Relaxed structures: BaAuGe

In BaAuGe, one Ge atom in 8 was replaced by Al, As or Sb. All runs used one cell of 24 atoms, in which the atoms and the lattice relaxed.

Al substituting for Ge in BaAuGe (P213), 1 in 8, relaxed in r2SCAN:
{"group": "R3", "cell": {"a": 9.791, "c": 24.214}, "sites": [["Al", "3a", 0, 0, 0.421], ["Au", "3a", 0, 0, 0.1989], ["Au", "3a", 0, 0, 0.703], ["Au", "9b", 0.1019, 0.7054, 0.5988], ["Au", "9b", 0.1048, 0.7066, 0.0986], ["Ba", "3a", 0, 0, 0.0538], ["Ba", "3a", 0, 0, 0.5638], ["Ba", "9b", 0.0156, 0.2614, 0.3138], ["Ba", "9b", 0.0198, 0.2588, 0.8145], ["Ge", "3a", 0, 0, 0.9108], ["Ge", "9b", 0.0456, 0.5945, 0.862], ["Ge", "9b", 0.0494, 0.602, 0.3619]]}

Al substituting for Ge in BaAuGe (P213), 1 in 8, relaxed in PBEsol:
{"group": "R3", "cell": {"a": 9.69, "c": 23.961}, "sites": [["Al", "3a", 0, 0, 0.4208], ["Au", "3a", 0, 0, 0.1996], ["Au", "3a", 0, 0, 0.7034], ["Au", "9b", 0.1029, 0.7071, 0.5985], ["Au", "9b", 0.1046, 0.7089, 0.0985], ["Ba", "3a", 0, 0, 0.0533], ["Ba", "3a", 0, 0, 0.5634], ["Ba", "9b", 0.0161, 0.2607, 0.3141], ["Ba", "9b", 0.0204, 0.2593, 0.8145], ["Ge", "3a", 0, 0, 0.9101], ["Ge", "9b", 0.0454, 0.5937, 0.8624], ["Ge", "9b", 0.0489, 0.6004, 0.3618]]}

Al substituting for Ge in BaAuGe (P213), 1 in 8, relaxed in HSE06:
{"group": "R3", "cell": {"a": 9.808, "c": 24.275}, "sites": [["Al", "3a", 0, 0, 0.4212], ["Au", "3a", 0, 0, 0.1981], ["Au", "3a", 0, 0, 0.7027], ["Au", "9b", 0.1016, 0.7051, 0.5988], ["Au", "9b", 0.1039, 0.7061, 0.0988], ["Ba", "3a", 0, 0, 0.0527], ["Ba", "3a", 0, 0, 0.5634], ["Ba", "9b", 0.0172, 0.2629, 0.3141], ["Ba", "9b", 0.0228, 0.2599, 0.8149], ["Ge", "3a", 0, 0, 0.9105], ["Ge", "9b", 0.0446, 0.5927, 0.8621], ["Ge", "9b", 0.0496, 0.6028, 0.3617]]}

As substituting for Ge in BaAuGe (P213), 1 in 8, relaxed in r2SCAN:
{"group": "R3", "cell": {"a": 9.823, "c": 24.04}, "sites": [["As", "3a", 0, 0, 0.5894], ["Au", "3a", 0, 0, 0.2998], ["Au", "3a", 0, 0, 0.7982], ["Au", "9b", 0.0357, 0.7686, 0.0672], ["Au", "9b", 0.0363, 0.7616, 0.5665], ["Ba", "3a", 0, 0, 0.4499], ["Ba", "3a", 0, 0, 0.9457], ["Ba", "9b", 0.0952, 0.4039, 0.8513], ["Ba", "9b", 0.0971, 0.4073, 0.3502], ["Ge", "3a", 0, 0, 0.0893], ["Ge", "9b", 0.1199, 0.7378, 0.4693], ["Ge", "9b", 0.1207, 0.7386, 0.9713]]}

As substituting for Ge in BaAuGe (P213), 1 in 8, relaxed in PBEsol:
{"group": "R3", "cell": {"a": 9.715, "c": 23.792}, "sites": [["As", "3a", 0, 0, 0.5902], ["Au", "3a", 0, 0, 0.299], ["Au", "3a", 0, 0, 0.7976], ["Au", "9b", 0.0373, 0.7692, 0.0673], ["Au", "9b", 0.0375, 0.7644, 0.5668], ["Ba", "3a", 0, 0, 0.4503], ["Ba", "3a", 0, 0, 0.946], ["Ba", "9b", 0.0959, 0.4034, 0.8512], ["Ba", "9b", 0.0976, 0.4062, 0.3502], ["Ge", "3a", 0, 0, 0.0897], ["Ge", "9b", 0.1202, 0.739, 0.4694], ["Ge", "9b", 0.1209, 0.7397, 0.9709]]}

As substituting for Ge in BaAuGe (P213), 1 in 8, relaxed in HSE06:
{"group": "R3", "cell": {"a": 9.841, "c": 24.081}, "sites": [["As", "3a", 0, 0, 0.5899], ["Au", "3a", 0, 0, 0.2999], ["Au", "3a", 0, 0, 0.7982], ["Au", "9b", 0.0356, 0.7684, 0.0671], ["Au", "9b", 0.0359, 0.7626, 0.5666], ["Ba", "3a", 0, 0, 0.4512], ["Ba", "3a", 0, 0, 0.9463], ["Ba", "9b", 0.0962, 0.4028, 0.851], ["Ba", "9b", 0.0988, 0.4063, 0.3499], ["Ge", "3a", 0, 0, 0.0892], ["Ge", "9b", 0.1198, 0.7377, 0.4694], ["Ge", "9b", 0.121, 0.7393, 0.9711]]}

Sb substituting for Ge in BaAuGe (P213), 1 in 8, relaxed in r2SCAN:
{"group": "R3", "cell": {"a": 9.859, "c": 24.322}, "sites": [["Au", "3a", 0, 0, 0.2029], ["Au", "3a", 0, 0, 0.7], ["Au", "9b", 0.0816, 0.705, 0.1015], ["Au", "9b", 0.1031, 0.7021, 0.5994], ["Ba", "3a", 0, 0, 0.0527], ["Ba", "3a", 0, 0, 0.5556], ["Ba", "9b", 0.0226, 0.2636, 0.8147], ["Ba", "9b", 0.0231, 0.2625, 0.3141], ["Ge", "3a", 0, 0, 0.9091], ["Ge", "9b", 0.0498, 0.5941, 0.3607], ["Ge", "9b", 0.05, 0.597, 0.8652], ["Sb", "3a", 0, 0, 0.4133]]}

Sb substituting for Ge in BaAuGe (P213), 1 in 8, relaxed in PBEsol:
{"group": "R3", "cell": {"a": 9.753, "c": 24.066}, "sites": [["Au", "3a", 0, 0, 0.2033], ["Au", "3a", 0, 0, 0.7007], ["Au", "9b", 0.0841, 0.7065, 0.1013], ["Au", "9b", 0.1038, 0.7035, 0.5993], ["Ba", "3a", 0, 0, 0.0521], ["Ba", "3a", 0, 0, 0.5551], ["Ba", "9b", 0.0241, 0.2642, 0.8148], ["Ba", "9b", 0.0244, 0.2634, 0.3143], ["Ge", "3a", 0, 0, 0.9085], ["Ge", "9b", 0.0491, 0.5955, 0.8653], ["Ge", "9b", 0.0491, 0.5931, 0.361], ["Sb", "3a", 0, 0, 0.4127]]}

Sb substituting for Ge in BaAuGe (P213), 1 in 8, relaxed in HSE06:
{"group": "R3", "cell": {"a": 9.88, "c": 24.353}, "sites": [["Au", "3a", 0, 0, 0.2027], ["Au", "3a", 0, 0, 0.6998], ["Au", "9b", 0.0826, 0.7043, 0.1015], ["Au", "9b", 0.103, 0.702, 0.5996], ["Ba", "3a", 0, 0, 0.0521], ["Ba", "3a", 0, 0, 0.5542], ["Ba", "9b", 0.0248, 0.2648, 0.8151], ["Ba", "9b", 0.026, 0.2637, 0.3144], ["Ge", "3a", 0, 0, 0.9092], ["Ge", "9b", 0.0497, 0.5936, 0.3608], ["Ge", "9b", 0.0501, 0.5971, 0.8652], ["Sb", "3a", 0, 0, 0.4126]]}
